Relaxed structures: HfTaN2

One point defect at a time was put into HfTaN2: N vacancy (site 1 of 2); N vacancy (site 2 of 2); Hf vacancy (site 1 of 2). The perfect cell has 36 atoms. Its lattice was held, and the atoms relaxed.

HfTaN2 (Amm2), relaxed in PBEsol:
{"group": "Amm2", "cell": {"a": 5.48, "b": 9.081, "c": 5.248}, "sites": [["Hf", "2a", 0, 0, 0.3331], ["Hf", "4e", 0.5, 0.1669, 0.4999], ["N", "4c", 0.2471, 0, 0.6765], ["N", "8f", 0.2469, 0.1669, 0.1618], ["Ta", "2b", 0.5, 0, 0.9992], ["Ta", "4d", 0, 0.1664, 0.8339]]}

A neutral N vacancy (site 1 of 2) in HfTaN2 (Amm2), 36-atom cell, relaxed in PBEsol:
35
Lattice="-5.4803 -4.5407 -2.6238 5.4803 -4.5407 2.6238 -5.4803 0 5.2476" pbc="T T T"
Hf -2.714 -4.536 -0.878
Hf -5.472 -3.025 0.002
Hf -0.013 -3.027 0.01
N -1.377 -7.567 0.849
N 1.43 -7.564 0.848
N 1.39 -1.508 0.85
N -6.867 -4.556 0.903
N -4.091 -4.536 0.913
N -1.385 -4.55 0.944
N 1.381 -4.534 0.922
N -1.391 -1.5 0.876
Ta -2.742 -6.05 1.748
Ta -2.75 -3.028 1.746
Ta 2.756 -6.013 1.776
Ta 2.744 -3.02 1.753
Ta -5.507 -4.572 2.601
Ta -0.003 -4.545 2.623
Hf -0.003 -1.515 2.62
N -6.865 -6.077 3.472
N -4.095 -6.056 3.478
N 1.378 -6.06 3.486
N -1.39 -6.048 3.454
N -4.113 -3.026 3.475
N -1.396 -3.025 3.472
N 1.385 -3.025 3.472
Ta -2.711 -7.57 4.355
Hf -2.748 -4.546 4.375
Hf 2.74 -4.537 4.377
Ta -2.745 -1.506 4.379
Hf -5.467 -6.052 5.244
Hf -0.032 -6.068 5.248
Hf 0.001 -3.036 5.247
Ta -5.471 -0.013 5.237
N 1.38 -4.554 6.175
N -1.392 -4.516 6.176

A neutral N vacancy (site 2 of 2) in HfTaN2 (Amm2), 36-atom cell, relaxed in PBEsol:
35
Lattice="-5.4803 -4.5407 -2.6238 5.4803 -4.5407 2.6238 -5.4803 0 5.2476" pbc="T T T"
Hf -2.732 -4.541 -0.89
Hf -0.012 -6.068 -0.003
Hf -0.012 -3.013 -0.003
N -1.388 -7.591 0.847
N 1.384 -7.568 0.849
N -1.388 -1.491 0.847
N 1.384 -1.513 0.849
N -6.856 -4.541 0.929
N -4.053 -4.541 0.926
N 1.367 -4.541 0.926
Ta -2.713 -6.072 1.763
Ta 2.731 -6.06 1.755
Ta -2.713 -3.009 1.763
Ta 2.731 -3.021 1.755
Hf 0.006 -7.561 2.62
Ta -5.463 -4.541 2.632
Ta -0.043 -4.541 2.63
Ta 5.472 -4.541 2.622
Hf -5.48 -1.515 2.62
Hf 0.006 -1.52 2.62
N -6.868 -6.066 3.452
N -4.095 -6.053 3.476
N -1.39 -6.066 3.49
N 1.384 -6.059 3.464
N -6.868 -3.015 3.452
N -4.095 -3.029 3.476
N -1.39 -3.015 3.49
N 1.384 -3.022 3.464
Ta -2.735 -7.569 4.374
Hf -2.744 -4.541 4.368
Hf 2.735 -4.541 4.374
Ta -2.735 -1.512 4.374
Hf 0 -3.026 5.244
N -1.396 -4.541 6.175
N 1.385 -4.541 6.176

A neutral Hf vacancy (site 1 of 2) in HfTaN2 (Amm2), 36-atom cell, relaxed in PBEsol:
35
Lattice="-5.4803 -4.5407 -2.6238 5.4803 -4.5407 2.6238 -5.4803 0 5.2476" pbc="T T T"
Hf -2.785 -4.518 -0.856
Ta 0.001 -9.002 0.008
Hf -0.001 -6.107 0.035
Hf -5.479 -5.981 0.033
Hf -0.019 -3.027 0
N -1.402 -7.576 0.781
N 1.418 -7.572 0.772
N -1.382 -1.506 0.844
N 1.363 -4.554 0.937
N -1.377 -4.532 0.936
N 1.358 -1.491 0.859
N -6.881 -4.595 0.97
N -4.064 -4.601 0.974
Ta -2.786 -3.021 1.722
Ta 2.721 -3.023 1.729
Ta -2.674 -6.085 1.767
Ta 2.695 -6.082 1.762
Hf -5.477 -7.567 2.622
Ta -5.483 -4.575 2.571
Ta 0.004 -4.584 2.686
N -1.384 -3.023 3.443
N -4.086 -6.057 3.475
N -6.867 -6.041 3.487
N -1.394 -6 3.49
N 1.41 -6.001 3.49
N -6.856 -3.03 3.476
N -4.118 -3.033 3.456
N 1.385 -3.024 3.463
Ta -2.674 -7.565 4.341
Hf -2.756 -4.525 4.384
Hf 2.799 -4.513 4.392
Ta -2.76 -1.53 4.39
Hf 0.004 -6.061 5.165
N -1.382 -4.569 6.182
N 1.384 -4.549 6.174
